Relaxed structures: MoS2

The amount of Fe in a sheet of MoS2 was varied, by putting it in place of one Mo atom in cells of 36, 21 and 12 atoms. In each cell the atoms and the in-plane lattice relaxed.

Fe substituting for Mo in a sheet of MoS2, 8.33% Fe, spin-polarized, relaxed in LDA (Quantum ESPRESSO):
36
Lattice="-9.3395 5.3922 0 0 -10.7844 0 0 0 16.1307" pbc="T T F"
S -6.231 -7.184 6.504
S -3.12 -7.186 6.507
S -4.676 -4.493 6.504
S -1.554 -4.5 6.504
S -6.219 -1.793 6.507
S -3.109 -1.792 6.504
S 0 -1.806 6.507
S -7.785 0.892 6.504
S -4.663 0.9 6.504
S -1.47 -9.835 6.587
S 0 -7.29 6.587
S -7.87 -4.443 6.587
Mo -3.128 -8.973 8.065
Fe 0 -8.987 8.065
Mo -4.679 -6.286 8.065
Mo -1.577 -6.285 8.065
Mo -6.211 -3.581 8.065
Mo -3.113 -3.595 8.065
Mo 0 -3.605 8.065
Mo -7.763 -0.893 8.065
Mo -4.661 -0.893 8.065
Mo -1.552 -0.919 8.065
Mo -6.226 1.797 8.065
Mo -7.788 4.473 8.065
S -1.47 -9.835 9.544
S 0 -7.29 9.544
S -7.87 -4.443 9.544
S -6.231 -7.184 9.627
S -3.12 -7.186 9.624
S -4.676 -4.493 9.627
S -1.554 -4.5 9.627
S -6.219 -1.793 9.624
S -3.109 -1.792 9.627
S 0 -1.806 9.624
S -7.785 0.892 9.627
S -4.663 0.9 9.627

Fe substituting for Mo in a sheet of MoS2, 14.3% Fe, spin-polarized, relaxed in LDA (Quantum ESPRESSO):
21
Lattice="7.7756 -2.6935 0 -1.5551 8.0806 0 0 0 16.1307" pbc="T T F"
S 4.656 0.892 6.491
S 3.11 3.603 6.491
S 6.23 3.586 6.491
S 1.555 6.285 6.498
S 6.312 -1.749 6.601
S 1.469 0.954 6.601
S -0.005 3.489 6.601
Mo 4.638 -0.877 8.065
Fe 0 1.796 8.065
Mo 3.141 1.82 8.065
Mo 6.184 1.81 8.065
Mo 1.587 4.502 8.065
Mo 4.671 4.45 8.065
Mo -0.005 7.149 8.065
S 6.312 -1.749 9.53
S 1.469 0.954 9.53
S -0.005 3.489 9.53
S 4.656 0.892 9.64
S 3.11 3.603 9.64
S 6.23 3.586 9.64
S 1.555 6.285 9.633

Fe substituting for Mo in a sheet of MoS2, 25% Fe, spin-polarized, relaxed in LDA (Quantum ESPRESSO):
12
Lattice="6.2117 0 0 -3.1058 5.3795 0 0 0 16.1307" pbc="T T F"
S 3.106 3.586 6.495
S 1.503 0.925 6.563
S 4.709 0.925 6.563
S 0 3.529 6.563
Fe 0 1.793 8.065
Mo 3.106 1.807 8.065
Mo -1.565 4.476 8.065
Mo 1.565 4.476 8.065
S 1.503 0.925 9.568
S 4.709 0.925 9.568
S 0 3.529 9.568
S 3.106 3.586 9.635
